Relaxed structures: CdMgSSe

Biaxial strain was applied to CdMgSSe in the (0001) plane. Positive strain is tensile. Indices refer to the conventional cell of the ordered crystal (R3m). The atoms and the rest of the lattice relaxed, so that the only stress is the imposed one.

CdMgSSe (R3m), relaxed in LDA (VASP):
{"group": "R3m", "cell": {"a": 4.12, "c": 40.219}, "sites": [["Cd", "3a", 0, 0, 0.5016], ["Cd", "3a", 0, 0, 0.7455], ["Mg", "3a", 0, 0, 0.2543], ["Mg", "3a", 0, 0, 0.9986], ["S", "3a", 0, 0, 0.0588], ["S", "3a", 0, 0, 0.3146], ["Se", "3a", 0, 0, 0.5663], ["Se", "3a", 0, 0, 0.8103]]}

CdMgSSe (R3m), relaxed in MS-PBEl (VASP):
{"group": "R3m", "cell": {"a": 4.206, "c": 41.183}, "sites": [["Cd", "3a", 0, 0, 0.502], ["Cd", "3a", 0, 0, 0.7458], ["Mg", "3a", 0, 0, 0.2543], ["Mg", "3a", 0, 0, 0.9985], ["S", "3a", 0, 0, 0.0582], ["S", "3a", 0, 0, 0.3142], ["Se", "3a", 0, 0, 0.5665], ["Se", "3a", 0, 0, 0.8105]]}

CdMgSSe (R3m), -1.5% biaxial strain in the (0001) plane, relaxed in r2SCAN (our DFT code):
{"group": "R3m", "cell": {"a": 4.113, "c": 41.402}, "sites": [["Cd", "3a", 0, 0, 0.5025], ["Cd", "3a", 0, 0, 0.7461], ["Mg", "3a", 0, 0, 0.2548], ["Mg", "3a", 0, 0, 0.9988], ["S", "3a", 0, 0, 0.0578], ["S", "3a", 0, 0, 0.3139], ["Se", "3a", 0, 0, 0.5662], ["Se", "3a", 0, 0, 0.8099]]}

CdMgSSe (R3m), -1.5% biaxial strain in the (0001) plane, relaxed in PBEsol (our DFT code):
{"group": "R3m", "cell": {"a": 4.094, "c": 41.14}, "sites": [["Cd", "3a", 0, 0, 0.5021], ["Cd", "3a", 0, 0, 0.7462], ["Mg", "3a", 0, 0, 0.2547], ["Mg", "3a", 0, 0, 0.9991], ["S", "3a", 0, 0, 0.0584], ["S", "3a", 0, 0, 0.3141], ["Se", "3a", 0, 0, 0.5656], ["Se", "3a", 0, 0, 0.8098]]}

CdMgSSe (R3m), -1.5% biaxial strain in the (0001) plane, relaxed in LDA (VASP):
{"group": "R3m", "cell": {"a": 4.059, "c": 40.766}, "sites": [["Cd", "3a", 0, 0, 0.5022], ["Cd", "3a", 0, 0, 0.7462], ["Mg", "3a", 0, 0, 0.2547], ["Mg", "3a", 0, 0, 0.999], ["S", "3a", 0, 0, 0.0583], ["S", "3a", 0, 0, 0.3141], ["Se", "3a", 0, 0, 0.5657], ["Se", "3a", 0, 0, 0.8098]]}

CdMgSSe (R3m), -1.5% biaxial strain in the (0001) plane, relaxed in MS-PBEl (VASP):
{"group": "R3m", "cell": {"a": 4.143, "c": 41.656}, "sites": [["Cd", "3a", 0, 0, 0.2537], ["Cd", "3a", 0, 0, 0.4975], ["Mg", "3a", 0, 0, 0.0012], ["Mg", "3a", 0, 0, 0.7453], ["S", "3a", 0, 0, 0.6862], ["S", "3a", 0, 0, 0.9422], ["Se", "3a", 0, 0, 0.19], ["Se", "3a", 0, 0, 0.4339]]}

CdMgSSe (R3m), -0.75% biaxial strain in the (0001) plane, relaxed in r2SCAN (our DFT code):
{"group": "R3m", "cell": {"a": 4.144, "c": 41.147}, "sites": [["Cd", "3a", 0, 0, 0.2542], ["Cd", "3a", 0, 0, 0.4978], ["Mg", "3a", 0, 0, 0.0013], ["Mg", "3a", 0, 0, 0.7454], ["S", "3a", 0, 0, 0.6859], ["S", "3a", 0, 0, 0.942], ["Se", "3a", 0, 0, 0.1899], ["Se", "3a", 0, 0, 0.4336]]}

CdMgSSe (R3m), -0.75% biaxial strain in the (0001) plane, relaxed in PBEsol (our DFT code):
{"group": "R3m", "cell": {"a": 4.125, "c": 40.868}, "sites": [["Cd", "3a", 0, 0, 0.5019], ["Cd", "3a", 0, 0, 0.7459], ["Mg", "3a", 0, 0, 0.2545], ["Mg", "3a", 0, 0, 0.9989], ["S", "3a", 0, 0, 0.0586], ["S", "3a", 0, 0, 0.3143], ["Se", "3a", 0, 0, 0.5659], ["Se", "3a", 0, 0, 0.8101]]}

CdMgSSe (R3m), -0.75% biaxial strain in the (0001) plane, relaxed in LDA (VASP):
{"group": "R3m", "cell": {"a": 4.089, "c": 40.491}, "sites": [["Cd", "3a", 0, 0, 0.2541], ["Cd", "3a", 0, 0, 0.4981], ["Mg", "3a", 0, 0, 0.0012], ["Mg", "3a", 0, 0, 0.7455], ["S", "3a", 0, 0, 0.6856], ["S", "3a", 0, 0, 0.9415], ["Se", "3a", 0, 0, 0.19], ["Se", "3a", 0, 0, 0.434]]}

CdMgSSe (R3m), -0.75% biaxial strain in the (0001) plane, relaxed in MS-PBEl (VASP):
{"group": "R3m", "cell": {"a": 4.175, "c": 41.426}, "sites": [["Cd", "3a", 0, 0, 0.5022], ["Cd", "3a", 0, 0, 0.746], ["Mg", "3a", 0, 0, 0.2545], ["Mg", "3a", 0, 0, 0.9986], ["S", "3a", 0, 0, 0.058], ["S", "3a", 0, 0, 0.314], ["Se", "3a", 0, 0, 0.5663], ["Se", "3a", 0, 0, 0.8103]]}

CdMgSSe (R3m), +0.75% biaxial strain in the (0001) plane, relaxed in r2SCAN (our DFT code):
{"group": "R3m", "cell": {"a": 4.207, "c": 40.641}, "sites": [["Cd", "3a", 0, 0, 0.2547], ["Cd", "3a", 0, 0, 0.4984], ["Mg", "3a", 0, 0, 0.0016], ["Mg", "3a", 0, 0, 0.7458], ["S", "3a", 0, 0, 0.6854], ["S", "3a", 0, 0, 0.9415], ["Se", "3a", 0, 0, 0.1895], ["Se", "3a", 0, 0, 0.4331]]}

CdMgSSe (R3m), +0.75% biaxial strain in the (0001) plane, relaxed in PBEsol (our DFT code):
{"group": "R3m", "cell": {"a": 4.187, "c": 40.337}, "sites": [["Cd", "3a", 0, 0, 0.2547], ["Cd", "3a", 0, 0, 0.4987], ["Mg", "3a", 0, 0, 0.0015], ["Mg", "3a", 0, 0, 0.7459], ["S", "3a", 0, 0, 0.6852], ["S", "3a", 0, 0, 0.9409], ["Se", "3a", 0, 0, 0.1895], ["Se", "3a", 0, 0, 0.4336]]}

CdMgSSe (R3m), +0.75% biaxial strain in the (0001) plane, relaxed in LDA (VASP):
{"group": "R3m", "cell": {"a": 4.151, "c": 39.945}, "sites": [["Cd", "3a", 0, 0, 0.5013], ["Cd", "3a", 0, 0, 0.7452], ["Mg", "3a", 0, 0, 0.2541], ["Mg", "3a", 0, 0, 0.9984], ["S", "3a", 0, 0, 0.059], ["S", "3a", 0, 0, 0.3149], ["Se", "3a", 0, 0, 0.5665], ["Se", "3a", 0, 0, 0.8105]]}

CdMgSSe (R3m), +0.75% biaxial strain in the (0001) plane, relaxed in MS-PBEl (VASP):
{"group": "R3m", "cell": {"a": 4.238, "c": 40.947}, "sites": [["Cd", "3a", 0, 0, 0.5016], ["Cd", "3a", 0, 0, 0.7456], ["Mg", "3a", 0, 0, 0.2542], ["Mg", "3a", 0, 0, 0.9984], ["S", "3a", 0, 0, 0.0585], ["S", "3a", 0, 0, 0.3144], ["Se", "3a", 0, 0, 0.5667], ["Se", "3a", 0, 0, 0.8107]]}

CdMgSSe (R3m), +1.5% biaxial strain in the (0001) plane, relaxed in r2SCAN (our DFT code):
{"group": "R3m", "cell": {"a": 4.238, "c": 40.393}, "sites": [["Cd", "3a", 0, 0, 0.5013], ["Cd", "3a", 0, 0, 0.745], ["Mg", "3a", 0, 0, 0.254], ["Mg", "3a", 0, 0, 0.9982], ["S", "3a", 0, 0, 0.0588], ["S", "3a", 0, 0, 0.3148], ["Se", "3a", 0, 0, 0.5671], ["Se", "3a", 0, 0, 0.8108]]}

CdMgSSe (R3m), +1.5% biaxial strain in the (0001) plane, relaxed in PBEsol (our DFT code):
{"group": "R3m", "cell": {"a": 4.218, "c": 40.075}, "sites": [["Cd", "3a", 0, 0, 0.255], ["Cd", "3a", 0, 0, 0.499], ["Mg", "3a", 0, 0, 0.0017], ["Mg", "3a", 0, 0, 0.7461], ["S", "3a", 0, 0, 0.685], ["S", "3a", 0, 0, 0.9407], ["Se", "3a", 0, 0, 0.1892], ["Se", "3a", 0, 0, 0.4333]]}

CdMgSSe (R3m), +1.5% biaxial strain in the (0001) plane, relaxed in LDA (VASP):
{"group": "R3m", "cell": {"a": 4.182, "c": 39.678}, "sites": [["Cd", "3a", 0, 0, 0.501], ["Cd", "3a", 0, 0, 0.7449], ["Mg", "3a", 0, 0, 0.2539], ["Mg", "3a", 0, 0, 0.9982], ["S", "3a", 0, 0, 0.0593], ["S", "3a", 0, 0, 0.3151], ["Se", "3a", 0, 0, 0.5668], ["Se", "3a", 0, 0, 0.8108]]}

CdMgSSe (R3m), +1.5% biaxial strain in the (0001) plane, relaxed in MS-PBEl (VASP):
{"group": "R3m", "cell": {"a": 4.27, "c": 40.714}, "sites": [["Cd", "3a", 0, 0, 0.2546], ["Cd", "3a", 0, 0, 0.4987], ["Mg", "3a", 0, 0, 0.0017], ["Mg", "3a", 0, 0, 0.746], ["S", "3a", 0, 0, 0.6854], ["S", "3a", 0, 0, 0.9413], ["Se", "3a", 0, 0, 0.1891], ["Se", "3a", 0, 0, 0.4331]]}

CdMgSSe (R3m), +1.5% biaxial strain in the (0001) plane, other dimensions held, relaxed in r2SCAN (our DFT code):
{"group": "R3m", "cell": {"a": 4.238, "c": 40.895}, "sites": [["Cd", "3a", 0, 0, 0.5015], ["Cd", "3a", 0, 0, 0.7454], ["Mg", "3a", 0, 0, 0.2542], ["Mg", "3a", 0, 0, 0.9985], ["S", "3a", 0, 0, 0.0586], ["S", "3a", 0, 0, 0.3145], ["Se", "3a", 0, 0, 0.5668], ["Se", "3a", 0, 0, 0.8106]]}

CdMgSSe (R3m), +1.5% biaxial strain in the (0001) plane, other dimensions held, relaxed in PBEsol (our DFT code):
{"group": "R3m", "cell": {"a": 4.218, "c": 40.601}, "sites": [["Cd", "3a", 0, 0, 0.2546], ["Cd", "3a", 0, 0, 0.4988], ["Mg", "3a", 0, 0, 0.0014], ["Mg", "3a", 0, 0, 0.746], ["S", "3a", 0, 0, 0.6853], ["S", "3a", 0, 0, 0.9408], ["Se", "3a", 0, 0, 0.1894], ["Se", "3a", 0, 0, 0.4337]]}

CdMgSSe (R3m), +1.5% biaxial strain in the (0001) plane, other dimensions held, relaxed in LDA (VASP):
{"group": "R3m", "cell": {"a": 4.182, "c": 40.222}, "sites": [["Cd", "3a", 0, 0, 0.5012], ["Cd", "3a", 0, 0, 0.7454], ["Mg", "3a", 0, 0, 0.254], ["Mg", "3a", 0, 0, 0.9985], ["S", "3a", 0, 0, 0.0591], ["S", "3a", 0, 0, 0.3148], ["Se", "3a", 0, 0, 0.5664], ["Se", "3a", 0, 0, 0.8106]]}

CdMgSSe (R3m), +1.5% biaxial strain in the (0001) plane, other dimensions held, relaxed in MS-PBEl (VASP):
{"group": "R3m", "cell": {"a": 4.27, "c": 41.181}, "sites": [["Cd", "3a", 0, 0, 0.2544], ["Cd", "3a", 0, 0, 0.4985], ["Mg", "3a", 0, 0, 0.0016], ["Mg", "3a", 0, 0, 0.7459], ["S", "3a", 0, 0, 0.6857], ["S", "3a", 0, 0, 0.9414], ["Se", "3a", 0, 0, 0.1892], ["Se", "3a", 0, 0, 0.4333]]}
